Relaxed structures: ZrTa2C3

Films of ZrTa2C3 with (001) faces were cut to different thicknesses. Each has the bulk's composition, and bare surfaces. The in-plane lattice was held at the bulk's, and all atoms relaxed.

The (001) surface of ZrTa2C3 (I4/mmm), 6.8 Å film, relaxed in r2SCAN (VASP):
6
Lattice="3.2135 0 0 0 3.2135 0 0 0 17.5916" pbc="T T F"
C 0 0 6.447
Ta 1.607 1.607 6.676
Zr 0 0 8.796
C 1.607 1.607 8.796
Ta 1.607 1.607 10.915
C 0 0 11.144

The (001) surface of ZrTa2C3 (I4/mmm), 13.5 Å film, relaxed in r2SCAN (VASP):
12
Lattice="3.2135 0 0 0 3.2135 0 0 0 24.3522" pbc="T T F"
C 0 0 6.444
Ta 1.607 1.607 6.645
C 1.607 1.607 8.741
Zr 0 0 8.814
Ta 1.607 1.607 11.032
C 0 0 11.098
Ta 0 0 13.321
C 1.607 1.607 13.254
Zr 1.607 1.607 15.539
C 0 0 15.611
Ta 0 0 17.707
C 1.607 1.607 17.908

The (001) surface of ZrTa2C3 (I4/mmm), 20.3 Å film, relaxed in r2SCAN (VASP):
18
Lattice="3.2135 0 0 0 3.2135 0 0 0 31.1128" pbc="T T F"
C 0 0 6.424
Ta 1.607 1.607 6.617
C 1.607 1.607 8.704
Zr 0 0 8.793
Ta 1.607 1.607 11.02
C 0 0 11.077
C 1.607 1.607 13.24
Ta 0 0 13.291
C 0 0 15.556
Zr 1.607 1.607 15.556
Ta 0 0 17.822
C 1.607 1.607 17.873
C 0 0 20.036
Ta 1.607 1.607 20.093
Zr 0 0 22.319
C 1.607 1.607 22.409
Ta 1.607 1.607 24.495
C 0 0 24.689
